Relaxed structures: BaH2Sn2O4

In BaH2Sn2O4, one Ba atom in 4 was replaced by Cs, La or Pb. All runs used one cell of 36 atoms, in which the atoms and the lattice relaxed.

BaH2Sn2O4 (P21/m), relaxed in r2SCAN:
{"group": "P2_1/m", "cell": {"a": 7.243, "b": 5.776, "c": 7.61, "beta": 107.65}, "sites": [["Ba", "2e", 0.1882, 0.25, 0.4324], ["H", "2e", 0.2905, 0.75, 0.218], ["H", "2e", 0.3665, 0.75, 0.5174], ["O", "2e", 0.2023, 0.75, 0.2914], ["O", "2e", 0.4698, 0.75, 0.6359], ["O", "4f", 0.1467, 0.5009, 0.7212], ["Sn", "2e", 0.0873, 0.25, 0.8872], ["Sn", "2e", 0.3487, 0.75, 0.8498]]}

BaH2Sn2O4 (P21/m), relaxed in PBEsol:
{"group": "P2_1/m", "cell": {"a": 7.146, "b": 5.759, "c": 7.484, "beta": 107.91}, "sites": [["Ba", "2e", 0.1872, 0.25, 0.4329], ["H", "2e", 0.2969, 0.75, 0.2117], ["H", "2e", 0.3651, 0.75, 0.5103], ["O", "2e", 0.209, 0.75, 0.2899], ["O", "2e", 0.4722, 0.75, 0.634], ["O", "4f", 0.1454, 0.501, 0.7212], ["Sn", "2e", 0.0866, 0.25, 0.8922], ["Sn", "2e", 0.3531, 0.75, 0.8527]]}

Cs substituting for Ba in BaH2Sn2O4 (P21/m), 1 in 4, relaxed in r2SCAN:
36
Lattice="4.7825 0 7.2391 -7.2846 5.7798 0.1725 -7.2846 -5.7798 0.1725" pbc="T T T"
Sn -0.983 0.01 0.85
Sn -8.267 -0.061 1.022
Sn -3.076 2.864 1.248
Sn -10.194 2.864 1.299
H -5.779 -0.084 1.785
O -1.754 -1.48 2.026
H -13.064 0.033 1.957
O -1.942 1.366 2.042
O 0.707 -0.172 2.115
O -9.227 -1.417 2.214
O -9.038 1.428 2.198
O -6.578 0.121 2.288
O -4.203 -2.916 2.668
O -4.352 2.864 2.862
Ba -6.982 2.864 3.323
Cs -6.891 -2.916 3.462
H -3.727 -2.916 3.523
H -3.855 2.864 3.711
H 1.345 -0.007 3.77
H -5.939 -0.045 3.943
Ba -2.778 -0.016 4.203
Ba -10.063 -0.035 4.375
O 1.832 0.003 4.624
O -5.452 -0.054 4.797
O -3.168 -2.916 5.197
O -0.675 -1.473 5.298
O -3.23 2.864 5.32
O -7.96 1.421 5.471
O -0.819 1.333 5.551
H -3.996 -2.916 5.694
O -8.104 -1.385 5.724
H -4.046 2.864 5.839
Sn 0.515 -0.061 6.211
Sn -6.77 0.009 6.384
Sn -1.502 -2.916 6.509
Sn -1.577 2.864 6.663

Cs substituting for Ba in BaH2Sn2O4 (P21/m), 1 in 4, relaxed in PBEsol:
36
Lattice="4.7141 0 7.1061 -7.2021 5.7672 0.1837 -7.2021 -5.7672 0.1837" pbc="T T T"
Sn -0.97 0.013 0.808
Sn -8.172 -0.064 0.991
Sn -3.077 2.858 1.234
Sn -10.101 2.858 1.279
H -5.667 -0.066 1.711
H -12.87 0.015 1.894
O -1.731 -1.476 2.002
O -1.926 1.36 2.021
O 0.74 -0.173 2.064
O -9.128 -1.412 2.204
O -6.462 0.122 2.248
O -8.933 1.424 2.186
O -4.187 -2.909 2.639
O -4.33 2.858 2.857
Ba -6.918 2.858 3.278
Cs -6.838 -2.909 3.419
H -3.704 -2.909 3.514
H 1.333 0.003 3.638
H -3.83 2.858 3.731
H -5.87 -0.055 3.821
Ba -2.75 -0.03 4.139
Ba -9.952 -0.021 4.322
O 1.825 0.038 4.513
O -5.377 -0.089 4.697
O -3.164 -2.909 5.119
O -0.669 -1.468 5.198
O -3.259 2.858 5.267
O -7.871 1.417 5.382
O -0.842 1.326 5.459
H -3.992 -2.909 5.637
O -8.044 -1.377 5.643
H -4.069 2.858 5.82
Sn 0.528 -0.05 6.109
Sn -6.674 -0.001 6.293
Sn -1.485 -2.909 6.43
Sn -1.582 2.858 6.589

La substituting for Ba in BaH2Sn2O4 (P21/m), 1 in 4, spin-polarized, relaxed in r2SCAN:
36
Lattice="4.7993 0 7.144 -7.0937 5.7039 0.0216 -7.0937 -5.7039 0.0216" pbc="T T T"
Sn -7.941 -0.012 0.787
Sn -0.847 -0.039 0.766
Sn -2.849 2.827 1.024
Sn -2.883 -2.877 1.116
H -5.478 -0.254 1.622
H -12.572 0.203 1.644
O -8.72 -1.51 2.048
O -1.684 -1.445 2.028
O -8.778 1.394 2.049
O -1.627 1.459 2.026
O -6.291 -0.366 2.137
O 0.803 0.315 2.115
O -4.343 -2.877 2.65
O -4.182 2.827 2.59
La -6.886 -2.877 3.013
Ba -6.733 2.827 3.278
H -3.686 2.827 3.436
H -3.886 -2.877 3.527
H 1.416 -0.135 3.685
H -5.678 0.084 3.706
Ba -9.741 -0.085 4.108
Ba -2.647 0.035 4.087
O 1.848 -0.471 4.501
O -5.246 0.42 4.523
O -0.348 1.46 4.948
O -7.442 -1.51 4.969
O -2.918 2.827 5.044
O -3.24 -2.877 5.088
O -0.748 -1.433 5.281
O -7.842 1.382 5.303
H -4.045 -2.877 5.628
H -3.73 2.827 5.568
Sn 0.573 -0.051 6.093
Sn -6.52 0 6.115
Sn -1.214 2.827 6.351
Sn -1.6 -2.877 6.45

La substituting for Ba in BaH2Sn2O4 (P21/m), 1 in 4, spin-polarized, relaxed in PBEsol (doubtful):
36
Lattice="4.694 0 7.0158 -6.9931 5.6843 0.0582 -6.9931 -5.6843 0.0582" pbc="T T T"
Sn -0.835 -0.044 0.732
Sn -7.828 -0.007 0.79
Sn -2.851 2.817 0.987
Sn -2.87 -2.867 1.099
H -5.36 -0.291 1.594
H -12.353 0.241 1.652
O -1.656 -1.441 2.021
O -1.614 1.453 1.992
O -8.608 -1.504 2.051
O -6.168 -0.389 2.144
O 0.826 0.338 2.086
O -8.649 1.39 2.079
O -4.304 -2.867 2.65
O -4.158 2.817 2.567
La -6.792 -2.867 2.996
Ba -6.657 2.817 3.302
H -3.648 2.817 3.429
H -3.844 -2.867 3.556
H 1.373 -0.133 3.58
H -5.62 0.082 3.639
Ba -2.626 0.04 4.028
Ba -9.619 -0.09 4.086
O 1.807 -0.491 4.416
O -5.186 0.441 4.474
O -7.368 -1.5 4.934
O -0.375 1.449 4.876
O -3.277 -2.867 5.042
O -2.942 2.817 4.973
O -0.777 -1.428 5.219
O -7.77 1.377 5.277
H -3.75 2.817 5.529
H -4.08 -2.867 5.609
Sn 0.569 -0.057 6.03
Sn -6.425 0.007 6.088
Sn -1.22 2.817 6.272
Sn -1.624 -2.867 6.407

Pb substituting for Ba in BaH2Sn2O4 (P21/m), 1 in 4, relaxed in r2SCAN:
36
Lattice="4.9077 0 7.2097 -7.239 5.7395 0.0119 -7.239 -5.7395 0.0119" pbc="T T T"
Sn -8.093 -0.02 0.847
Sn -0.854 -0.031 0.835
Sn -10.069 -2.895 1.105
Sn -10.145 2.844 1.108
H -12.853 -0.026 1.603
H -5.613 -0.025 1.591
O -1.718 -1.46 2.015
O -8.957 1.409 2.027
O -8.874 -1.492 2.086
O 0.82 -0.157 2.097
O -6.419 0.106 2.109
O -1.635 1.441 2.074
O -4.285 -2.895 2.619
O -4.209 2.844 2.618
Pb -7.105 -2.895 3.145
Ba -6.844 2.844 3.176
H -3.85 -2.895 3.496
H -3.749 2.844 3.485
H 1.455 -0.087 3.724
H -5.784 0.036 3.736
Ba -2.716 -0.055 4.097
Ba -9.955 0.004 4.108
O 1.913 -0.225 4.582
O -5.326 0.174 4.594
O -3.175 -2.895 5.147
O -7.808 -1.48 5.105
O -0.569 1.429 5.093
O -3.09 2.844 5.109
O -0.683 -1.453 5.248
O -7.922 1.402 5.26
H -3.894 2.844 5.647
H -3.993 -2.895 5.664
Sn -6.694 -0.018 6.12
Sn 0.545 -0.033 6.108
Sn -1.379 2.844 6.354
Sn -1.499 -2.895 6.459

Pb substituting for Ba in BaH2Sn2O4 (P21/m), 1 in 4, relaxed in PBEsol:
36
Lattice="4.8318 0 7.0592 -7.1402 5.7292 0.0205 -7.1402 -5.7292 0.0205" pbc="T T T"
Sn -7.98 -0.011 0.795
Sn -0.84 -0.04 0.775
Sn -9.969 -2.89 1.057
Sn -2.91 -2.89 1.063
H -12.63 -0.064 1.538
H -5.49 0.014 1.518
O -8.765 -1.483 2.034
O -1.7 -1.462 1.977
O 0.843 -0.158 2.046
O -8.84 1.411 1.998
O -1.625 1.432 2.014
O -6.298 0.107 2.066
O -4.272 -2.89 2.603
O -4.187 2.839 2.575
Pb -6.978 -2.89 3.055
Ba -6.773 2.839 3.125
H -3.818 -2.89 3.496
H -3.71 2.839 3.457
H 1.44 -0.109 3.603
H -5.7 0.058 3.624
Ba -9.804 -0.011 4.04
Ba -2.664 -0.04 4.019
O 1.911 -0.243 4.481
O -5.229 0.192 4.502
O -7.696 -1.472 5.016
O -0.556 1.422 4.996
O -3.083 2.839 5.015
O -3.187 -2.89 5.065
O -0.687 -1.45 5.156
O -7.827 1.399 5.176
H -4.004 -2.89 5.61
H -3.888 2.839 5.575
Sn -6.577 -0.014 6.036
Sn 0.563 -0.037 6.016
Sn -1.362 2.839 6.264
Sn -1.502 -2.89 6.378
